Relaxed structures: ZnHgSeTe

Biaxial strain was applied to ZnHgSeTe in the (001) plane. Positive strain is tensile. Indices refer to the conventional cell of the ordered crystal (Pmm2). On the tetragonal axes of the simpler crystal in which Se and Te aren't told apart, (001) is of the type {001}. The atoms and the rest of the lattice relaxed, so that the only stress is the imposed one.

ZnHgSeTe (Pmm2), +1.5% biaxial strain in the (001) plane, relaxed in PBE (VASP):
{"group": "Pmm2", "cell": {"a": 4.42, "b": 4.472, "c": 6.128}, "sites": [["Hg", "1d", 0.5, 0.5, 0.4831], ["Se", "1c", 0.5, 0, 0.226], ["Te", "1b", 0, 0.5, 0.7751], ["Zn", "1a", 0, 0, 0.0158]]}

ZnHgSeTe (Pmm2), +3% biaxial strain in the (001) plane, relaxed in PBE (VASP):
{"group": "Pmm2", "cell": {"a": 4.485, "b": 4.539, "c": 6.009}, "sites": [["Hg", "1d", 0.5, 0.5, 0.4829], ["Se", "1c", 0.5, 0, 0.2257], ["Te", "1b", 0, 0.5, 0.7754], ["Zn", "1a", 0, 0, 0.0159]]}

ZnHgSeTe (Pmm2), +4.5% biaxial strain in the (001) plane, relaxed in PBE (VASP):
{"group": "Pmm2", "cell": {"a": 4.55, "b": 4.605, "c": 5.889}, "sites": [["Hg", "1d", 0.5, 0.5, 0.4828], ["Se", "1c", 0.5, 0, 0.2253], ["Te", "1b", 0, 0.5, 0.7759], ["Zn", "1a", 0, 0, 0.016]]}

ZnHgSeTe (Pmm2), +4.5% biaxial strain in the (001) plane, other dimensions held, relaxed in PBE (VASP):
{"group": "Pmm2", "cell": {"a": 4.55, "b": 4.605, "c": 6.247}, "sites": [["Hg", "1d", 0.5, 0.5, 0.4843], ["Se", "1c", 0.5, 0, 0.2265], ["Te", "1b", 0, 0.5, 0.7742], ["Zn", "1a", 0, 0, 0.015]]}
